Relaxed structures: LiAgF2

In LiAgF2, one Li atom in 8 was replaced by Zn, Cd or Pb. All runs used one cell of 32 atoms, in which the atoms and the lattice relaxed.

LiAgF2 (I-42d), relaxed in PBE (VASP):
{"group": "I-42d", "cell": {"a": 5.189, "c": 8.217}, "sites": [["Ag", "4b", 0, 0, 0.5], ["F", "8d", 0.17, 0.25, 0.125], ["Li", "4a", 0, 0, 0]]}

Zn substituting for Li in LiAgF2 (I-42d), 1 in 8, relaxed in PBE (VASP):
{"group": "I-4", "cell": {"a": 7.367, "c": 16.788}, "sites": [["Ag", "4e", 0, 0, 0.2416], ["Ag", "4f", 0, 0.5, 0.5297], ["Ag", "8g", 0.2287, 0.2599, 0.8608], ["F", "8g", 0.0206, 0.7117, 0.312], ["F", "8g", 0.0398, 0.2199, 0.0628], ["F", "8g", 0.0423, 0.2035, 0.5631], ["F", "8g", 0.0714, 0.7022, 0.8098], ["Li", "2b", 0, 0, 0.5], ["Li", "2c", 0, 0.5, 0.25], ["Li", "2d", 0, 0.5, 0.75], ["Li", "8g", 0.2248, 0.7506, 0.3738], ["Zn", "2a", 0, 0, 0]]}

Cd substituting for Li in LiAgF2 (I-42d), 1 in 8, relaxed in PBE (VASP):
{"group": "I-4", "cell": {"a": 7.349, "c": 17.036}, "sites": [["Ag", "4e", 0, 0, 0.2285], ["Ag", "4f", 0, 0.5, 0.5299], ["Ag", "8g", 0.2221, 0.251, 0.8672], ["Cd", "2a", 0, 0, 0], ["F", "8g", 0.0073, 0.7237, 0.3062], ["F", "8g", 0.0334, 0.1998, 0.566], ["F", "8g", 0.0498, 0.2524, 0.0678], ["F", "8g", 0.0762, 0.6987, 0.81], ["Li", "2b", 0, 0, 0.5], ["Li", "2c", 0, 0.5, 0.25], ["Li", "2d", 0, 0.5, 0.75], ["Li", "8g", 0.2104, 0.7616, 0.3692]]}

Pb substituting for Li in LiAgF2 (I-42d), 1 in 8, relaxed in PBE (VASP):
{"group": "I-4", "cell": {"a": 7.325, "c": 17.488}, "sites": [["Ag", "4e", 0, 0, 0.2314], ["Ag", "4f", 0, 0.5, 0.5366], ["Ag", "8g", 0.2181, 0.2526, 0.8599], ["F", "8g", 0.0056, 0.723, 0.3056], ["F", "8g", 0.0345, 0.1998, 0.5651], ["F", "8g", 0.0443, 0.2718, 0.0692], ["F", "8g", 0.0836, 0.6939, 0.8113], ["Li", "2b", 0, 0, 0.5], ["Li", "2c", 0, 0.5, 0.25], ["Li", "2d", 0, 0.5, 0.75], ["Li", "8g", 0.2034, 0.7608, 0.3697], ["Pb", "2a", 0, 0, 0]]}
